Crystal record: HfNb2MoO6 (R3)

HfNb2MoO6 was modelled from HfV2MoO6 (P1) by replacing V by Nb.

How was it computed?
The geometry is from r2SCAN (our DFT code, 500 eV cutoff) under symmetry constraints. Values from PBEsol (our DFT code) follow a separate relaxation.

Computing times, on virtual CPUs of a shared Intel Xeon server
Method | k-points | One run
r2SCAN (our DFT code) | 7×7×7 | 3 min on 6 CPUs
PBEsol (our DFT code) | 7×7×7 | 2.7 min on 2 CPUs
MS-PBEl (VASP) | 7×7×7 | not given
r2SCAN+D3(BJ) (our DFT code) | 7×7×7 | 2.7 min on 2 CPUs
PBEsol+DMFT (w2dynamics) | 8×8×8 | not given
One run is the wall time to compute the 10-atom cell from scratch, at fixed geometry with those k-points, plus any analysis of its bands, orbitals and charges, which differs between methods. DMFT's k-points and times are for primitive cells, which can have fewer atoms, and one run covers its bands and all the iterations of its loop.

A machine-learned potential finds that this structure, once disturbed, distorts and gains at least 33 meV per atom. The spins were started parallel, and another order may lie lower.

Where are the atoms?
data_HfNb2MoO6
_symmetry_space_group_name_H-M 'R3'
_symmetry_Int_Tables_number 146
_cell_length_a 5.105
_cell_length_b 5.105
_cell_length_c 15.793
_cell_angle_alpha 90
_cell_angle_beta 90
_cell_angle_gamma 120
loop_
_atom_site_label
_atom_site_fract_x
_atom_site_fract_y
_atom_site_fract_z
O1 0.0075 0.3425 0.2712
O2 0.3179 0.3175 0.101
Nb1 0 0 0.6931
Nb2 0 0 0.1927
Mo1 0 0 0.515
Hf1 0 0 0.0092

What does the calculation predict?
Method | Band gap (eV) | Formation energy (eV/atom) | Spin moment per atom (μB) | Volume per atom (Å³)
r2SCAN | 0.42 | −2.422 | 0.20 | 11.88
PBEsol | 0.00 | −2.270 | 0.20 | 11.53

In r2SCAN the valence edge is mainly Nb d; the conduction edge is mainly Nb d and Mo d. In VASP, PBEsol converged to another spin state. MS-PBEl in the program VASP disagrees on the spin moment per atom, giving 0.00 μB. Local-orbital PBEsol in the program SIESTA disagrees on the spin moment per atom, giving 0.00 μB. The hybrid HSE06 in our DFT code has no result, as its electronic state failed the program's own checks. The hybrid HISS in our DFT code has no result, as its electronic state failed the program's own checks. Dynamical mean-field theory (PBEsol+DMFT in w2dynamics; U = 3.7 eV and J = 0.53 eV on Mo d; U = 3.1 eV and J = 0.48 eV on Nb d; a static U of 8 eV on O p) describes the paramagnet at 600 K. Such results depend on U and J, and a gap is typically 0.6 eV off. The paramagnet is an insulator, whose states are 84% Nb and Mo d just below the gap and 76% just above. It has a gap of about 0.3 eV and unscreened d moments of up to 1.5 μB.

What is known of its stability?
At 0 K, r2SCAN finds no imaginary vibration at the zone centre.